AgCu5Sb2 (Amm2)

This crystal was modelled from AgCu5Sn2 (Amm2; itself made from Cu3Sn by substitution) by replacing Sn by Sb.

Method
Structure relaxed by PBE in the program VASP. Relaxed separately: the machine-learned potential SevenNet-l3i5.

Computing times, on virtual CPUs of a shared server
Method | k-points | One run
PBE (VASP) | 9×8×8 | 4 min on 2 CPUs
LAK (VASP) | 9×8×8 | 8.1 min on 8 CPUs
SevenNet-l3i5 | n/a | under 1 s on 1 CPU
One run is the wall time to compute the 8-atom cell from scratch, at fixed geometry with those k-points, plus any analysis of its bands, orbitals and charges, which differs between methods.

A machine-learned potential finds that this structure, once disturbed, distorts and gains at least 5 meV per atom. The density of states is a broadened average over interpolated bands, and can be 20% or more from the value at the Fermi level itself.

Structure
The crystal is orthorhombic (Amm2). Its primitive cell in extended XYZ format, in Å:
8
Lattice="4.2067 0 0 0 2.859 5.4088 0 -2.859 5.4088" pbc="T T T"
Cu 2.103 1.29 4.686
Cu 2.103 -1.29 4.686
Cu 0 1.466 6.3
Cu 0 -1.466 6.3
Cu 2.103 0 1.275
Ag 0 0 9.397
Sb 2.103 0 7.217
Sb 0 0 3.41

Properties
Property | PBE | SevenNet-l3i5
Formation energy (eV/atom) | 0.086 | 0.074
Volume per atom (Å³) | 16.26 | 16.09
Bulk modulus (GPa) | n/a | 87
Density of states at E_F (states/eV per atom) | 0.25 | n/a

It has no band gap in PBE, and the states at the Fermi level are mainly Cu d and Sb p.

Stability
At 0 K, SevenNet-l3i5 finds a vibration that is very soft or unstable. In PBE it is unstable against its elements.